Relaxed structures: AgAlSnSe4

In AgAlSnSe4, one Se atom in 16 (next to 1 Ag, 2 Al and 1 Sn) was replaced by P, Br or Sb. All runs used one cell of 28 atoms, in which the atoms and the lattice relaxed.

AgAlSnSe4 (Imma), relaxed in BEEF-vdW (VASP):
{"group": "Imma", "cell": {"a": 7.821, "b": 8.11, "c": 11.164}, "sites": [["Ag", "4e", 0, 0.25, 0.6426], ["Al", "4c", 0.25, 0.25, 0.25], ["Se", "8h", 0, 0.0344, 0.2453], ["Se", "8i", 0.241, 0.25, 0.0152], ["Sn", "4a", 0, 0, 0]]}

P substituting for Se (next to 1 Ag, 2 Al and 1 Sn) in AgAlSnSe4 (Imma), 1 in 16, relaxed in r2SCAN (our DFT code):
28
Lattice="-7.7133 0 0 0 -7.9034 -0.0224 0 0.0308 10.9823" pbc="T T T"
Sn 0 -0.041 0.006
Sn 0 -4.012 0.106
Se -5.834 -1.979 0.14
Se -1.88 -1.979 0.14
Ag -3.857 -5.955 1.541
P 0 -3.571 2.643
Al -5.802 -2.021 2.748
Al -1.911 -2.021 2.748
Se 0 -0.179 2.712
Se -3.857 -3.724 2.798
Se -3.857 -0.289 2.806
Ag 0 -5.699 3.783
Sn -3.857 -7.885 5.439
Se -5.719 -1.964 5.357
Se -1.994 -1.964 5.357
Sn -3.857 -3.941 5.481
Se -5.748 -5.893 5.598
Se -1.966 -5.893 5.598
Ag 0 -1.984 7.052
Se -3.857 -7.62 8.113
Al -5.794 -5.901 8.229
Al -1.919 -5.901 8.229
Se -3.857 -4.181 8.17
Se 0 -7.634 8.267
Se 0 -4.18 8.361
Ag -3.857 -1.929 9.418
Se -5.834 -5.954 10.809
Se -1.879 -5.954 10.809

P substituting for Se (next to 1 Ag, 2 Al and 1 Sn) in AgAlSnSe4 (Imma), 1 in 16, relaxed in PBEsol (our DFT code):
28
Lattice="-7.643 0 0 0 -7.866 -0.0122 0 0.0167 10.895" pbc="T T T"
Sn 0 -0.029 0.004
Sn 0 -3.993 0.125
Se -5.768 -1.967 0.142
Se -1.875 -1.967 0.142
Ag -3.822 -5.929 1.534
Se -3.822 -3.71 2.749
P 0 -3.586 2.658
Al -5.768 -1.994 2.723
Al -1.875 -1.994 2.723
Se 0 -0.166 2.71
Se -3.822 -0.283 2.768
Ag 0 -5.683 3.786
Se -5.684 -1.964 5.314
Se -1.959 -1.964 5.314
Sn -3.822 -7.855 5.41
Sn -3.822 -3.938 5.426
Se -5.714 -5.882 5.56
Se -1.929 -5.882 5.56
Ag 0 -1.994 6.988
Se -3.822 -7.606 8.081
Se -3.822 -4.159 8.117
Se 0 -7.619 8.188
Al -5.74 -5.886 8.166
Al -1.903 -5.886 8.166
Se 0 -4.161 8.294
Ag -3.822 -1.938 9.358
Se -5.761 -5.935 10.729
Se -1.882 -5.935 10.729

P substituting for Se (next to 1 Ag, 2 Al and 1 Sn) in AgAlSnSe4 (Imma), 1 in 16, relaxed in BEEF-vdW (VASP):
28
Lattice="-7.8048 0 0 0 -8.0626 -0.0182 0 0.0251 11.1456" pbc="T T T"
Sn 0 -0.037 0.008
Sn 0 -4.103 0.113
Se -5.904 -2.021 0.163
Se -1.901 -2.021 0.163
Ag -3.902 -6.074 1.6
P 0 -3.619 2.681
Se -3.902 -3.778 2.833
Al -5.88 -2.057 2.789
Al -1.925 -2.057 2.789
Se -3.902 -0.317 2.84
Se 0 -0.198 2.762
Ag 0 -5.8 3.814
Se -5.79 -2.009 5.42
Se -2.015 -2.009 5.42
Sn -3.902 -8.047 5.52
Sn -3.902 -4.03 5.562
Se -5.819 -6.017 5.7
Se -1.985 -6.017 5.7
Ag 0 -2.033 7.178
Se -3.902 -7.764 8.243
Se -3.902 -4.287 8.3
Se 0 -7.776 8.386
Al -5.862 -6.027 8.353
Al -1.943 -6.027 8.353
Se 0 -4.289 8.484
Ag -3.902 -1.974 9.547
Se -5.898 -6.081 10.959
Se -1.907 -6.081 10.959

Br substituting for Se (next to 1 Ag, 2 Al and 1 Sn) in AgAlSnSe4 (Imma), 1 in 16, relaxed in r2SCAN (our DFT code):
28
Lattice="-7.7363 0 0 0 -7.9385 -0.084 0 0.117 11.1684" pbc="T T T"
Se -5.842 -2.008 0.22
Se -1.894 -2.008 0.22
Ag -3.868 -5.765 1.415
Se 0 -0.293 2.68
Al -5.698 -1.834 2.779
Al -2.039 -1.834 2.779
Se -3.868 -0.083 2.849
Br 0 -3.778 2.859
Se -3.868 -3.631 2.856
Ag 0 -6.261 4.171
Se -5.746 -1.885 5.36
Se -1.99 -1.885 5.36
Sn -3.868 -7.835 5.522
Sn -3.868 -3.842 5.581
Se -5.727 -5.844 5.72
Se -2.01 -5.844 5.72
Ag 0 -1.862 7.072
Se -3.868 -7.632 8.234
Se 0 -7.618 8.347
Al -5.786 -5.891 8.302
Al -1.95 -5.891 8.302
Se 0 -4.159 8.269
Se -3.868 -4.128 8.272
Ag -3.868 -1.921 9.649
Se -5.842 -5.908 10.885
Se -1.895 -5.908 10.885
Sn 0 -3.9 10.926
Sn 0 0.065 11.118

Br substituting for Se (next to 1 Ag, 2 Al and 1 Sn) in AgAlSnSe4 (Imma), 1 in 16, relaxed in PBEsol (our DFT code):
28
Lattice="-7.6845 0 0 0 -7.8495 -0.066 0 0.0909 11.1198" pbc="T T T"
Se -5.786 -1.996 0.219
Se -1.899 -1.996 0.219
Ag -3.842 -5.726 1.407
Se 0 -0.285 2.677
Br 0 -3.757 2.835
Se -3.842 -3.624 2.842
Al -5.667 -1.837 2.771
Al -2.017 -1.837 2.771
Se -3.842 -0.084 2.829
Ag 0 -6.193 4.18
Se -5.732 -1.877 5.337
Se -1.953 -1.877 5.337
Sn -3.842 -7.763 5.513
Sn -3.842 -3.812 5.567
Se -5.709 -5.794 5.717
Se -1.976 -5.794 5.717
Ag 0 -1.85 7.027
Se -3.842 -7.579 8.23
Se 0 -4.107 8.236
Se 0 -7.552 8.318
Al -5.745 -5.838 8.284
Al -1.939 -5.838 8.284
Se -3.842 -4.088 8.26
Ag -3.842 -1.918 9.63
Se -5.788 -5.845 10.856
Se -1.896 -5.845 10.856
Sn 0 -3.865 10.885
Sn 0 0.046 11.07

Br substituting for Se (next to 1 Ag, 2 Al and 1 Sn) in AgAlSnSe4 (Imma), 1 in 16, relaxed in BEEF-vdW (VASP):
28
Lattice="-7.8498 0 0 0 -8.1038 -0.0907 0 0.1272 11.3315" pbc="T T T"
Se -5.929 -2.048 0.236
Se -1.921 -2.048 0.236
Ag -3.925 -5.871 1.443
Se 0 -0.313 2.72
Al -5.778 -1.863 2.82
Al -2.072 -1.863 2.82
Br 0 -3.834 2.918
Se -3.925 -3.677 2.892
Se -3.925 -0.097 2.883
Ag 0 -6.404 4.228
Se -5.828 -1.916 5.425
Se -2.022 -1.916 5.425
Sn -3.925 -7.99 5.598
Sn -3.925 -3.906 5.663
Se -5.805 -5.955 5.815
Se -2.045 -5.955 5.815
Ag 0 -1.903 7.202
Se -3.925 -7.763 8.356
Al -5.87 -6.009 8.416
Al -1.979 -6.009 8.416
Se 0 -4.27 8.372
Se -3.925 -4.227 8.397
Se 0 -7.754 8.452
Ag -3.925 -1.952 9.768
Se -5.928 -6.038 11.018
Se -1.922 -6.038 11.018
Sn 0 -3.989 11.078
Sn 0 0.063 11.271

Sb substituting for Se (next to 1 Ag, 2 Al and 1 Sn) in AgAlSnSe4 (Imma), 1 in 16, relaxed in r2SCAN (our DFT code):
28
Lattice="-7.7327 0 0 0 -8.0042 -0.0389 0 0.0539 11.0946" pbc="T T T"
Sn 0 -4.121 0.007
Se -5.852 -1.992 0.149
Se -1.881 -1.992 0.149
Ag -3.866 -5.894 1.459
Al -5.711 -1.86 2.736
Al -2.021 -1.86 2.736
Se 0 -0.25 2.67
Sb 0 -3.846 2.812
Se -3.866 -3.698 2.807
Se -3.866 -0.125 2.863
Ag 0 -6.18 4.084
Se -5.721 -1.932 5.367
Se -2.011 -1.932 5.367
Sn -3.866 -3.921 5.539
Sn -3.866 -7.955 5.569
Se -5.713 -5.949 5.707
Se -2.02 -5.949 5.707
Ag 0 -1.992 7.085
Se -3.866 -7.711 8.23
Se -3.866 -4.209 8.235
Se 0 -7.706 8.279
Al -5.791 -5.971 8.301
Al -1.942 -5.971 8.301
Se 0 -4.215 8.404
Ag -3.866 -1.964 9.527
Se -5.843 -6.049 10.844
Se -1.89 -6.049 10.844
Sn 0 -0.011 10.999

Sb substituting for Se (next to 1 Ag, 2 Al and 1 Sn) in AgAlSnSe4 (Imma), 1 in 16, relaxed in PBEsol (our DFT code):
28
Lattice="-7.6694 0 0 0 -7.9256 -0.0327 0 0.045 11.0501" pbc="T T T"
Sn 0 -4.079 0.035
Se -5.786 -1.984 0.153
Se -1.883 -1.984 0.153
Ag -3.835 -5.846 1.435
Al -5.657 -1.831 2.719
Al -2.012 -1.831 2.719
Se 0 -0.238 2.658
Sb 0 -3.815 2.845
Se -3.835 -3.679 2.775
Se -3.835 -0.096 2.852
Ag 0 -6.142 4.101
Se -5.7 -1.926 5.327
Se -1.969 -1.926 5.327
Sn -3.835 -3.892 5.507
Sn -3.835 -7.892 5.572
Se -5.682 -5.902 5.695
Se -1.987 -5.902 5.695
Ag 0 -1.983 7.034
Se -3.835 -7.643 8.232
Se 0 -7.648 8.233
Se -3.835 -4.153 8.206
Al -5.746 -5.906 8.271
Al -1.924 -5.906 8.271
Se 0 -4.162 8.373
Ag -3.835 -1.948 9.505
Se -5.779 -5.996 10.805
Se -1.89 -5.996 10.805
Sn 0 -0.023 10.942

Sb substituting for Se (next to 1 Ag, 2 Al and 1 Sn) in AgAlSnSe4 (Imma), 1 in 16, relaxed in BEEF-vdW (VASP):
28
Lattice="-7.8384 0 0 0 -8.156 -0.0484 0 0.0673 11.2759" pbc="T T T"
Sn 0 -4.242 0.013
Se -5.931 -2.038 0.179
Se -1.908 -2.038 0.179
Ag -3.919 -5.976 1.476
Se 0 -0.265 2.712
Se -3.919 -3.737 2.846
Al -5.777 -1.865 2.774
Al -2.062 -1.865 2.774
Sb 0 -3.887 2.868
Se -3.919 -0.119 2.905
Ag 0 -6.295 4.13
Se -5.805 -1.966 5.421
Se -2.033 -1.966 5.421
Sn -3.919 -3.987 5.63
Sn -3.919 -8.098 5.661
Se -5.793 -6.052 5.812
Se -2.045 -6.052 5.812
Ag 0 -2.027 7.214
Se -3.919 -7.831 8.367
Se 0 -7.829 8.394
Al -5.87 -6.075 8.428
Al -1.968 -6.075 8.428
Se -3.919 -4.296 8.37
Se 0 -4.306 8.54
Ag -3.919 -1.994 9.68
Se -5.919 -6.171 10.994
Se -1.92 -6.171 10.994
Sn 0 -0.02 11.164
